Relaxed structures: Nb2AsP

A uniaxial stress strained Nb2AsP along [001]. Positive strain is tensile. Indices refer to the conventional cell of the ordered crystal (Imm2). On the tetragonal axes of the simpler crystal in which P and As aren't told apart, [001] is of the type <001>. The atoms and the rest of the lattice relaxed, so that the only stress is the imposed one.

Nb2AsP (Imm2), -0.75% uniaxial strain along [001], relaxed in PBEsol (VASP):
{"group": "Imm2", "cell": {"a": 3.36, "b": 3.411, "c": 11.36}, "sites": [["As", "2a", 0, 0, 0.6677], ["Nb", "2a", 0, 0, 0.2539], ["Nb", "2b", 0, 0.5, 0.4951], ["P", "2b", 0, 0.5, 0.9182]]}

Nb2AsP (Imm2), +0.75% uniaxial strain along [001], relaxed in PBEsol (VASP):
{"group": "Imm2", "cell": {"a": 3.35, "b": 3.394, "c": 11.532}, "sites": [["As", "2a", 0, 0, 0.6672], ["Nb", "2a", 0, 0, 0.2545], ["Nb", "2b", 0, 0.5, 0.4955], ["P", "2b", 0, 0.5, 0.9176]]}

Nb2AsP (Imm2), +1.5% uniaxial strain along [001], relaxed in PBEsol (VASP):
{"group": "Imm2", "cell": {"a": 3.345, "b": 3.385, "c": 11.618}, "sites": [["As", "2a", 0, 0, 0.6669], ["Nb", "2a", 0, 0, 0.2548], ["Nb", "2b", 0, 0.5, 0.4957], ["P", "2b", 0, 0.5, 0.9174]]}

Nb2AsP (Imm2), +1.5% uniaxial strain along [001], other dimensions held, relaxed in PBEsol (VASP):
{"group": "Imm2", "cell": {"a": 3.355, "b": 3.403, "c": 11.618}, "sites": [["As", "2b", 0, 0.5, 0.667], ["Nb", "2a", 0, 0, 0.4956], ["Nb", "2b", 0, 0.5, 0.2547], ["P", "2a", 0, 0, 0.9175]]}
